DyCo2AsP (Cmcm)

The starting structure is that of LaFe2AsN (Cmcm), with La replaced by Dy, Fe replaced by Co, and N replaced by P.

VASP relaxed the atoms and the lattice in PBE, with PBE PAW potentials (P, Co, As, Dy_3), a 520 eV cutoff, Gaussian smearing of 0.1 eV and 7×7×4 k-points along the computed cell's own vectors. The spins are collinear and spin–orbit coupling is left out, so no moment has an orbital part. An atom's moment is the part within a sphere round it, so the atoms' moments needn't add up to the cell's. In a test, such moments on V to Ni lay typically 0.2 to 0.4 μB from measured ordered moments. In a test, a search of spin orders like the one below ended with antiparallel spins for three in four known antiferromagnets, and with parallel ones for seven in eight ferromagnets.

Computing times, on virtual CPUs of a shared server
Method | k-points | Work | Runs | Total CPU time
PBE (VASP) | 7×7×4 | 1 cell of 10 atoms, relaxed | 7 | 2.8 h
A total includes any relaxation, mostly from another method's geometry, and further runs for band edges, spin states, other properties or references, whose cells and meshes can differ.

The 4f electrons of Dy are frozen in the core, as in Dy³⁺, so no computed moment includes theirs. By Hund's rules the free ion has 10 μB, from spin and orbit together, and a crystal's field can lower that. The PBE formation energy is against the pure elements, each relaxed by the same method, and has no fitted corrections. In a test on known compounds, such values lay typically 0.05 eV per atom from measured enthalpies, and over 0.18 in one case of ten. It doesn't show whether the crystal is stable against other compounds.

The crystal is orthorhombic (Cmcm). Its 10-atom cell in POSCAR format:
DyCo2AsP
1.0
1.9673 -5.8354 0
1.9673 5.8354 0
0 0 6.9037
P Co As Dy
2 4 2 2
Direct
0 0 0
0 0 0.5
0.8186 0.1814 0.9421
0.1814 0.8186 0.0579
0.8186 0.1814 0.5579
0.1814 0.8186 0.4421
0.2768 0.7232 0.75
0.7232 0.2768 0.25
0.5726 0.4274 0.75
0.4274 0.5726 0.25

Spin moments in μB, without the 4f electrons of Dy, in the same order of atoms:
PBE: 0.03 0.03 0.52 0.52 0.52 0.52 −0.01 −0.01 0.06 0.06

Net spin moment of the 10-atom cell, without the 4f electrons of Dy: PBE gives 2.25 μB
Formation energy: PBE gives −0.692 eV/atom
Volume: PBE gives 15.85 Å³ per atom

In PBE the state given has parallel spins, and no gap or one of under 0.1 eV. Its spins started with sizes of 2.5 μB on Co. The crystal was first relaxed from a start with parallel spins, and two other patterns of signs were then tried at that geometry. The first state is the one given. The nearest other had no atom with a moment of 0.1 μB or more, with a net moment of 0.00 μB for this cell, and lay 14 meV per atom of Co above it. An order that wasn't tried may lie lower. The relaxation kept the symmetry of the atoms and their starting spins. Any distortions of under 0.02 Å were then averaged out.